Computed properties of Ca3Se2Te (P-3m1)

Ca3Se2Te was derived from Sr3Se2Te (P-3m1) by replacing Sr by Ca.

Method
VASP relaxed the cell in r2SCAN, with PBE PAW potentials (Ca_sv, Se, Te), a 520 eV cutoff, Gaussian smearing of 0.02 eV. That geometry also served for the hybrid HSE06 (VASP).

Computing times, on virtual CPUs of a shared Intel Xeon server
Method | k-points | One run
r2SCAN (VASP) | 6×6×2 | 1.9 min on 1 CPU
HSE06 (VASP) | 4×4×1 | 2.4 min on 1 CPU
DD-RSH-CAM (VASP) | 4×4×1 | 2.8 min on 1 CPU
One run is the wall time to compute the 6-atom cell from scratch, at fixed geometry with those k-points, plus any analysis of its bands, orbitals and charges, which differs between methods. One run of DD-RSH-CAM (VASP) leaves out the run for its permittivity.

Spin-orbit coupling is left out of the gap, though the crystal holds Te. A mobility here is the drift mobility that phonons alone allow, with no impurities, defects or alloy disorder; a Hall mobility can be 0.6 to 2 times that. It is from the Boltzmann equation at the r2SCAN geometry, with bands fitted to a separate HSE06 run and spin–orbit coupling added. The phonons and couplings are PBEsol's, as the program for them takes no meta-GGA. The phonons are adjusted to match the speeds of sound and zone-centre vibrations of r2SCAN (VASP), and PBEsol's permittivity is lowered by a rule tuned to measured ones. In tests with r2SCAN the mobility was 0.7 to 1.2 times the highest measured one for the purest crystals (Si, Ge, GaAs and InP). Across 33 crystals this ratio was typically 1.3, as it was with PBEsol, and between 0.8 and 5 in four cases out of five. A change of under about 10% can be numerical.

Properties
Method | Band gap (eV) | Formation energy (eV/atom) | Volume per atom (Å³) | Electron mobility at 300 K (mean over directions), in cm²/(V s)
r2SCAN | 1.94 | −2.169 | 28.27 | 73.5
HSE06 | 2.37 | n/a | n/a | n/a

In r2SCAN the gap is indirect; the valence edge is mainly Te p; the conduction edge is mainly Ca d. SOGGA typically makes a semiconductor's gap 1.2 eV too narrow. SOGGA in the program VASP disagrees on the band gap, giving 1.26 eV. PBEsol+D3 in the program GPAW disagrees on the band gap, giving 1.31 eV. GLLB-SC in the program GPAW has no result, as it didn't converge within the allowed steps.

Stability
At 0 K, r2SCAN finds no imaginary vibration at the zone centre.

Structure
The crystal is trigonal (P-3m1). Its primitive cell in POSCAR format:
Ca3Se2Te
1.0
4.3038 0 0
-2.1519 3.7272 0
0 0 10.5746
Se Ca Te
2 3 1
Direct
0.3333 0.6667 0.8404
0.6667 0.3333 0.1596
0 0 0
0.3333 0.6667 0.3186
0.6667 0.3333 0.6814
0 0 0.5